Relaxed structures: In2TeS4

In In2TeS4, a fraction x of the Te atoms was replaced by Se. Every composition used one cell of 21 atoms with 3 of these sites, and the atoms and the lattice relaxed.

In2TeS4 (I4/m), relaxed in HSE06 (VASP):
{"group": "I4/m", "cell": {"a": 7.504, "c": 6.802}, "sites": [["In", "4d", 0, 0.5, 0.25], ["S", "8h", 0.1613, 0.6807, 0], ["Te", "2a", 0, 0, 0]]}

In2TeS4 (I4/m), relaxed in PBEsol (Quantum ESPRESSO):
{"group": "I4/m", "cell": {"a": 7.242, "c": 6.737}, "sites": [["In", "4d", 0, 0.5, 0.25], ["S", "8h", 0.1766, 0.318, 0.5], ["Te", "2a", 0, 0, 0]]}

In6Te2SeS12 (I4/m), relaxed in PBEsol (Quantum ESPRESSO):
{"group": "I4/m", "cell": {"a": 7.16, "c": 20.23}, "sites": [["In", "4d", 0, 0.5, 0.25], ["In", "8g", 0, 0.5, 0.083], ["S", "8h", 0.1731, 0.308, 0], ["S", "16i", 0.1752, 0.6863, 0.1665], ["Se", "2a", 0, 0, 0], ["Te", "4e", 0, 0, 0.3335]]}

In6Te2SeS12 (I4/m), relaxed in r2SCAN (VASP):
{"group": "I4/m", "cell": {"a": 7.32, "c": 20.399}, "sites": [["In", "4d", 0, 0.5, 0.25], ["In", "8g", 0, 0.5, 0.083], ["S", "8h", 0.164, 0.3083, 0], ["S", "16i", 0.1764, 0.3235, 0.3335], ["Se", "2a", 0, 0, 0], ["Te", "4e", 0, 0, 0.3335]]}

In6TeSe2S12 (I4/m), relaxed in PBEsol (Quantum ESPRESSO):
{"group": "I4/m", "cell": {"a": 7.077, "c": 20.251}, "sites": [["In", "4d", 0, 0.5, 0.25], ["In", "8g", 0, 0.5, 0.0837], ["S", "8h", 0.1737, 0.6904, 0], ["S", "16i", 0.1773, 0.3092, 0.1669], ["Se", "4e", 0, 0, 0.1668], ["Te", "2b", 0, 0, 0.5]]}

In6TeSe2S12 (I4/m), relaxed in r2SCAN (VASP):
{"group": "I4/m", "cell": {"a": 7.226, "c": 20.421}, "sites": [["In", "4d", 0, 0.5, 0.25], ["In", "8g", 0, 0.5, 0.0837], ["S", "8h", 0.1749, 0.6811, 0], ["S", "16i", 0.1689, 0.3095, 0.1669], ["Se", "4e", 0, 0, 0.1668], ["Te", "2b", 0, 0, 0.5]]}

In2SeS4 (I4/m), relaxed in HSE06 (VASP):
{"group": "I4/m", "cell": {"a": 7.193, "c": 6.813}, "sites": [["In", "4d", 0, 0.5, 0.25], ["S", "8h", 0.1651, 0.6914, 0], ["Se", "2a", 0, 0, 0]]}

In2SeS4 (I4/m), relaxed in PBEsol (Quantum ESPRESSO):
{"group": "I4/m", "cell": {"a": 6.995, "c": 6.757}, "sites": [["In", "4d", 0, 0.5, 0.25], ["S", "8h", 0.1817, 0.6895, 0], ["Se", "2a", 0, 0, 0]]}

In2SeS4 (I4/m), relaxed in r2SCAN (VASP):
{"group": "I4/m", "cell": {"a": 7.132, "c": 6.813}, "sites": [["In", "4d", 0, 0.5, 0.25], ["S", "8h", 0.1738, 0.6892, 0], ["Se", "2a", 0, 0, 0]]}
